Relaxed structures: MoN

The amount of Sn in MoN was varied, by putting it in place of one Mo atom (site 2 of 2) in cells of 48 and 16 atoms. In each cell the atoms and the lattice relaxed.

MoN (P63mc), relaxed in TPSS (VASP):
{"group": "P6_3mc", "cell": {"a": 5.738, "c": 5.686}, "sites": [["Mo", "2a", 0, 0, 0.4865], ["Mo", "6c", 0.0223, 0.5112, 0.9921], ["N", "2b", "1/3", "2/3", 0.7212], ["N", "6c", 0.1666, 0.3332, 0.2477]]}

Sn substituting for Mo (site 2 of 2) in MoN (P63mc), 4.17% Sn, relaxed in r2SCAN (VASP):
{"group": "R3", "cell": {"a": 9.992, "c": 16.975}, "sites": [["Mo", "3a", 0, 0, 0.0021], ["Mo", "3a", 0, 0, 0.171], ["Mo", "3a", 0, 0, 0.3377], ["Mo", "3a", 0, 0, 0.5038], ["Mo", "3a", 0, 0, 0.67], ["Mo", "9b", 0.0026, 0.5121, 0.836], ["Mo", "9b", 0.007, 0.4889, 0.0033], ["Mo", "9b", 0.0087, 0.4921, 0.3365], ["Mo", "9b", 0.0103, 0.4911, 0.6692], ["Mo", "9b", 0.017, 0.5232, 0.1698], ["Mo", "9b", 0.1586, 0.8113, 0.8366], ["N", "9b", 0.0007, 0.332, 0.0947], ["N", "9b", 0.002, 0.6682, 0.2615], ["N", "9b", 0.1648, 0.6693, 0.4198], ["N", "9b", 0.1649, 0.4919, 0.5807], ["N", "9b", 0.1665, 0.4983, 0.9182], ["N", "9b", 0.1669, 0.668, 0.7487], ["N", "9b", 0.1682, 0.4957, 0.251], ["N", "9b", 0.1705, 0.1616, 0.4159], ["Sn", "3a", 0, 0, 0.8357]]}

Sn substituting for Mo (site 2 of 2) in MoN (P63mc), 4.17% Sn, relaxed in PBEsol (VASP):
{"group": "R3", "cell": {"a": 9.877, "c": 16.95}, "sites": [["Mo", "3a", 0, 0, 0.0033], ["Mo", "3a", 0, 0, 0.1709], ["Mo", "3a", 0, 0, 0.3376], ["Mo", "3a", 0, 0, 0.5043], ["Mo", "3a", 0, 0, 0.6699], ["Mo", "9b", 0.0002, 0.4917, 0.3363], ["Mo", "9b", 0.0004, 0.4901, 0.003], ["Mo", "9b", 0.0005, 0.4915, 0.6695], ["Mo", "9b", 0.0007, 0.5076, 0.8359], ["Mo", "9b", 0.0135, 0.5166, 0.1695], ["Mo", "9b", 0.1632, 0.817, 0.8364], ["N", "9b", 0.0001, 0.8293, 0.7511], ["N", "9b", 0.0001, 0.3326, 0.0925], ["N", "9b", 0.0011, 0.6673, 0.259], ["N", "9b", 0.0016, 0.168, 0.2516], ["N", "9b", 0.0025, 0.8345, 0.0836], ["N", "9b", 0.1619, 0.4944, 0.5839], ["N", "9b", 0.1662, 0.4976, 0.2519], ["N", "9b", 0.1678, 0.164, 0.4171], ["Sn", "3a", 0, 0, 0.836]]}

Sn substituting for Mo (site 2 of 2) in MoN (P63mc), 12.5% Sn, relaxed in r2SCAN (VASP):
{"group": "P3m1", "cell": {"a": 5.785, "c": 5.768}, "sites": [["Mo", "1a", 0, 0, 0.995], ["Mo", "3d", 0.0312, 0.5156, 0.9884], ["Mo", "3d", 0.5156, 0.0313, 0.4895], ["N", "1b", "1/3", "2/3", 0.7087], ["N", "1c", "2/3", "1/3", 0.2144], ["N", "3d", 0.1723, 0.3446, 0.2378], ["N", "3d", 0.3432, 0.1716, 0.7644], ["Sn", "1a", 0, 0, 0.4955]]}

Sn substituting for Mo (site 2 of 2) in MoN (P63mc), 12.5% Sn, relaxed in PBEsol (VASP):
{"group": "P3m1", "cell": {"a": 5.729, "c": 5.751}, "sites": [["Mo", "1a", 0, 0, 0.0059], ["Mo", "3d", 0.0226, 0.5113, 0.0109], ["Mo", "3d", 0.5114, 0.0228, 0.51], ["N", "1b", "1/3", "2/3", 0.2836], ["N", "1c", "2/3", "1/3", 0.7799], ["N", "3d", 0.1733, 0.3467, 0.766], ["N", "3d", 0.3458, 0.1729, 0.237], ["Sn", "1a", 0, 0, 0.5048]]}

Sn substituting for Mo (site 2 of 2) in MoN (P63mc), 12.5% Sn, relaxed in TPSS (VASP):
{"group": "P3m1", "cell": {"a": 5.774, "c": 5.813}, "sites": [["Mo", "1a", 0, 0, 0.0055], ["Mo", "3d", 0.0236, 0.5118, 0.0109], ["Mo", "3d", 0.5117, 0.0235, 0.5104], ["N", "1b", "1/3", "2/3", 0.284], ["N", "1c", "2/3", "1/3", 0.7813], ["N", "3d", 0.1726, 0.3452, 0.7641], ["N", "3d", 0.3443, 0.1721, 0.2384], ["Sn", "1a", 0, 0, 0.5041]]}
